Crystal record: Sc9ZrIn2 (P4/mmm)

The starting structure is a calculated one from the Alexandria database (agm005875888).

How was it computed?
We optimised the atoms and lattice with plane-wave r2SCAN in our DFT code, keeping the symmetry. For comparison we relaxed it with PBEsol (our DFT code), the machine-learned potential PET-OMAD-S and the hybrid HSE06 (our DFT code).

Computing times, on virtual CPUs of a shared AMD EPYC server
Method | k-points | One run
r2SCAN (our DFT code) | 7×7×2 | 48 s on 1 CPU
r2SCAN (VASP) | 7×7×2 | not given
PBEsol (our DFT code) | 7×7×2 | 30 s on 1 CPU
mBEEF (VASP) | 7×7×2 | not given
revTPSS (VASP) | 7×7×2 | not given
HSE06 (our DFT code) | 7×7×2 | 70 s on 6 CPUs
PET-OMAD-S | n/a | under 1 s on 1 CPU
One run is the wall time to compute the 12-atom cell from scratch, at fixed geometry with those k-points, plus any analysis of its bands, orbitals and charges, which differs between methods.

HSE06 tends to make a metal's bands too wide and its moments too large, so a GGA is often nearer to measurement. The density of states is a broadened average over interpolated bands, and can be 20% or more from the value at the Fermi level itself. The k-mesh alone can make changes of about 3% in the density of states, so its trend here is hardly resolved.

Where are the atoms?
The crystal is tetragonal, P4/mmm (No. 123), with a = 4.520 Å, c = 13.839 Å. Its sites are Sc 1a (0, 0, 0), 2e (0, 1/2, 1/2), 2g (0, 0, 0.3380), 4i (0, 1/2, 0.1665); Zr 1c (1/2, 1/2, 0); In 2h (1/2, 1/2, 0.3359).

What does the calculation predict?
Property | r2SCAN | PBEsol | PET-OMAD-S | HSE06
Formation energy (eV/atom) | −0.227 | −0.211 | −0.210 | −0.211
Bulk modulus (GPa) | n/a | 66 | 55 | 65
Density of states within 0.4 eV of E_F (states/eV per atom) | 1.28 | 1.34 | n/a | 0.95
Shear modulus (GPa) | n/a | 37 | 36 | 35

LDA in the program GPAW has no result, as it didn't converge within the allowed steps.

What is known of its stability?
At 0 K, PBEsol finds no imaginary vibration at the zone centre.